Relaxed structures: ZnGePAs

Biaxial strain was applied to ZnGePAs in the (0001) plane. Positive strain is tensile. Indices refer to the conventional cell of the ordered crystal (R3m). The atoms and the rest of the lattice relaxed, so that the only stress is the imposed one.

ZnGePAs (R3m), -1% biaxial strain in the (0001) plane, relaxed in PBE (GPAW):
{"group": "R3m", "cell": {"a": 3.951, "c": 19.466}, "sites": [["As", "3a", 0, 0, 0.6278], ["Ge", "3a", 0, 0, 0.5039], ["P", "3a", 0, 0, 0.1212], ["Zn", "3a", 0, 0, 0.9971]]}

ZnGePAs (R3m), +1% biaxial strain in the (0001) plane, relaxed in PBE (GPAW):
{"group": "R3m", "cell": {"a": 4.031, "c": 19.26}, "sites": [["As", "3a", 0, 0, 0.3709], ["Ge", "3a", 0, 0, 0.4964], ["P", "3a", 0, 0, 0.8784], ["Zn", "3a", 0, 0, 0.0043]]}

ZnGePAs (R3m), +2% biaxial strain in the (0001) plane, relaxed in PBE (GPAW):
{"group": "R3m", "cell": {"a": 4.071, "c": 19.165}, "sites": [["As", "3a", 0, 0, 0.6296], ["Ge", "3a", 0, 0, 0.5034], ["P", "3a", 0, 0, 0.1218], ["Zn", "3a", 0, 0, 0.9951]]}

ZnGePAs (R3m), +2% biaxial strain in the (0001) plane, other dimensions held, relaxed in PBE (GPAW):
{"group": "R3m", "cell": {"a": 4.071, "c": 19.361}, "sites": [["As", "3a", 0, 0, 0.6291], ["Ge", "3a", 0, 0, 0.5036], ["P", "3a", 0, 0, 0.1218], ["Zn", "3a", 0, 0, 0.9955]]}
